Relaxed structures: SrCo2P2

A uniaxial stress strained SrCo2P2 along [001]. Positive strain is tensile. The atoms and the rest of the lattice relaxed, so that the only stress is the imposed one.

SrCo2P2 (I4/mmm), spin-polarized, relaxed in PBEsol (Quantum ESPRESSO) (doubtful):
{"group": "I4/mmm", "cell": {"a": 3.719, "c": 11.449}, "sites": [["Co", "4d", 0, 0.5, 0.25], ["P", "4e", 0, 0, 0.3506], ["Sr", "2a", 0, 0, 0]]}

SrCo2P2 (I4/mmm), -0.8% uniaxial strain along [001], spin-polarized, relaxed in PBEsol (Quantum ESPRESSO) (doubtful):
{"group": "I4/mmm", "cell": {"a": 3.729, "c": 11.356}, "sites": [["Co", "4d", 0, 0.5, 0.25], ["P", "4e", 0, 0, 0.3507], ["Sr", "2a", 0, 0, 0]]}

SrCo2P2 (I4/mmm), +0.8% uniaxial strain along [001], spin-polarized, relaxed in PBEsol (Quantum ESPRESSO) (doubtful):
{"group": "I4/mmm", "cell": {"a": 3.709, "c": 11.54}, "sites": [["Co", "4d", 0, 0.5, 0.25], ["P", "4e", 0, 0, 0.3506], ["Sr", "2a", 0, 0, 0]]}

SrCo2P2 (I4/mmm), +1.6% uniaxial strain along [001], spin-polarized, relaxed in PBEsol (Quantum ESPRESSO) (doubtful):
{"group": "I4/mmm", "cell": {"a": 3.698, "c": 11.631}, "sites": [["Co", "4d", 0, 0.5, 0.25], ["P", "4e", 0, 0, 0.3506], ["Sr", "2a", 0, 0, 0]]}

SrCo2P2 (I4/mmm), +1.6% uniaxial strain along [001], other dimensions held, spin-polarized, relaxed in PBEsol (Quantum ESPRESSO) (doubtful):
{"group": "I4/mmm", "cell": {"a": 3.718, "c": 11.631}, "sites": [["Co", "4d", 0, 0.5, 0.25], ["P", "4e", 0, 0, 0.3497], ["Sr", "2a", 0, 0, 0]]}
